Relaxed structures: PtTe

In PtTe, every Pt atom was replaced by Ni, Pd or Sn. Each began in the structure of PtTe, and the atoms and the lattice relaxed within its symmetry.

NiTe (R-3m), unstable to distortion according to a learned potential, relaxed in rev-vdW-DF2 (VASP):
{"group": "R-3m", "cell": {"a": 3.816, "c": 18.885}, "sites": [["Ni", "6c", 0, 0, 0.362], ["Te", "6c", 0, 0, 0.0913]]}

PdTe (R-3m), unstable to distortion according to a learned potential, relaxed in rev-vdW-DF2 (VASP):
{"group": "R-3m", "cell": {"a": 4.019, "c": 19.533}, "sites": [["Pd", "6c", 0, 0, 0.3687], ["Te", "6c", 0, 0, 0.0985]]}

SnTe (R-3m), relaxed in rev-vdW-DF2 (VASP):
{"group": "R-3m", "cell": {"a": 4.347, "c": 24.593}, "sites": [["Sn", "6c", 0, 0, 0.3775], ["Te", "6c", 0, 0, 0.1085]]}

PdTe (R-3m), held on the lattice of PtTe, relaxed in rev-vdW-DF2 (VASP):
{"group": "R-3m", "cell": {"a": 3.986, "c": 20.216}, "sites": [["Pd", "6c", 0, 0, 0.3685], ["Te", "6c", 0, 0, 0.0977]]}
